Crystal record: MoNiCu (P-6m2)

The starting structure is a calculated one from the Alexandria database (agm002112701).

How was it computed?
Structure relaxed by PBEsol in our DFT code. Relaxed separately: the hybrid HSE06 (our DFT code), the machine-learned potential SevenNet-0 and r2SCAN (GPAW).

Computing times, on virtual CPUs of a shared AMD EPYC server
Method | k-points | One run
PBEsol (our DFT code) | 10×10×14 | 21 s on 1 CPU
r2SCAN (GPAW) | 10×10×14 | not given
SCAN+rVV10 (VASP) | 10×10×14 | not given
HSE06 (our DFT code) | 8×8×11 | 37 s on 2 CPUs
RPA@r2SCAN (VASP) | n/a | not given
SevenNet-0 | n/a | under 1 s on 1 CPU
PBEsol+DMFT (w2dynamics) | 24×18×18 | not given
One run is the wall time to compute the 3-atom cell from scratch, at fixed geometry with those k-points, plus any analysis of its bands, orbitals and charges, which differs between methods. The RPA's time for a cell covers about twenty starts of its program, on the primitive cell and several k-meshes, which count as one run. DMFT's k-points and times are for primitive cells, which can have fewer atoms, and one run covers its bands and all the iterations of its loop.

The properties listed below are for a state with no moment on Ni. The Fermi velocity is from interpolated bands, which at times puts it 10 to 20% too low. HSE06 tends to make a metal's bands too wide and its moments too large, so a GGA is often nearer to measurement. The density of states is a broadened average over interpolated bands, and can be 20% or more from the value at the Fermi level itself.

Where are the atoms?
Hexagonal, P-6m2 (No. 187), with a = 4.101 Å, c = 2.503 Å
Ni 1d (1/3, 2/3, 1/2)
Cu 1f (2/3, 1/3, 1/2)
Mo 1a (0, 0, 0)

What is known of its stability?
At 0 K, PBEsol finds no imaginary vibration at the zone centre. The RPA's numerical error is about 5 meV per atom in a crystal with a clear gap and 15 in one without, or at times three times that, so it doesn't resolve smaller differences. Its formation energies count from magnetic elements whose own energies can be 0.1 to 0.2 eV per atom off. In RPA@r2SCAN (VASP), at the PBEsol geometry and so with some strain energy, this crystal's formation energy from the elements is 0.062 eV/atom.

What does the calculation predict?
Property | PBEsol | HSE06 | SevenNet-0 | r2SCAN
Formation energy (eV/atom) | 0.009 | 0.184 | 0.046 | 0.064
Volume per atom (Å³) | 12.15 | 12.24 | 12.82 | 12.37
Bulk modulus (GPa) | 240 | 232 | 209 | n/a
Density of states at E_F (states/eV per atom) | 0.38 | 0.26 | n/a | 0.37
Shear modulus (GPa) | 111 | 104 | 61 | n/a
Debye temperature from elasticity (K) | 484 | 468 | 364 | n/a
Highest phonon at Γ (cm⁻¹) | 299 | 289 | 236 | n/a
Mean Fermi velocity (10⁵ m/s) | 4.6 | 6.0 | n/a | 4.6

It has no band gap in PBEsol, and the states at the Fermi level are mainly Mo d and Ni d. It has none in HSE06 either. The force field EAM disagrees on the bulk modulus, giving 126 GPa. Dynamical mean-field theory (PBEsol+DMFT in w2dynamics; U = 9.4 eV and J = 0.98 eV on Cu d; U = 3.2 eV and J = 0.53 eV on Mo d; U = 8.5 eV and J = 0.93 eV on Ni d) describes the paramagnet at 600 K. Such results depend on U and J. The paramagnet is a Fermi liquid. It has a mass enhancement of 1.3 and no large unscreened d moment.